SnPtS2Se2 (C2/m)

The starting structure is that of SnS2 (P-3m1), with 1/2 of the Sn replaced by Pt and 1/2 of the S replaced by Se in one ordered arrangement.

PBE+D3(BJ): plane-wave DFT (GPAW), gave the structure
HSE06@PBE: hybrid DFT (GPAW), at the PBE+D3(BJ) geometry
SevenNet-0+D3(BJ): machine-learned potential, relaxed for itself

Computing times, on virtual CPUs of a shared server
Method | k-points | One run
PBE+D3(BJ) (GPAW) | 7×4×7 | 2.9 min on 2 CPUs
r2SCAN+rVV10 (VASP) | 7×4×7 | not given
HSE06@PBE (GPAW) | 4×3×4 | 3.6 min on 2 CPUs
SevenNet-0+D3(BJ) | n/a | under 1 s on 1 CPU
One run is the wall time to compute the 6-atom cell from scratch, at fixed geometry with those k-points, plus any analysis of its bands, orbitals and charges, which differs between methods.

The HSE06@PBE k-mesh misses a band edge, which was reached by a step of 0.20 eV along the PBE+D3(BJ) bands. Spin-orbit coupling is left out of the properties listed below, though the crystal holds Pt. The formation energy's elemental references include the S8 molecule.

data_SnPtS2Se2
_symmetry_space_group_name_H-M 'C2/m'
_symmetry_Int_Tables_number 12
_cell_length_a 12.865
_cell_length_b 3.684
_cell_length_c 6.381
_cell_angle_alpha 90
_cell_angle_beta 117.24
_cell_angle_gamma 90
loop_
_atom_site_label
_atom_site_fract_x
_atom_site_fract_y
_atom_site_fract_z
S1 0.11 0 0.7487
Se1 0.6356 0 0.3106
Sn1 0 0 0
Pt1 0 0.5 0.5

Sn has 2 S at 2.58 and 4 Se at 2.68 Å; Pt has 4 S at 2.42 and 2 Se at 2.54 Å.

Property | Method and value
Band gap (eV) | PBE+D3(BJ) gives 0.22, HSE06@PBE gives 0.79
Formation energy (eV/atom) | PBE+D3(BJ) gives −0.411, SevenNet-0+D3(BJ) gives −0.392
Volume per atom (Å³) | PBE+D3(BJ) gives 22.41, SevenNet-0+D3(BJ) gives 21.97
Bulk modulus (GPa) | SevenNet-0+D3(BJ) gives 35

At 0 K, SevenNet-0+D3(BJ) finds no imaginary vibration in a supercell of 48 atoms.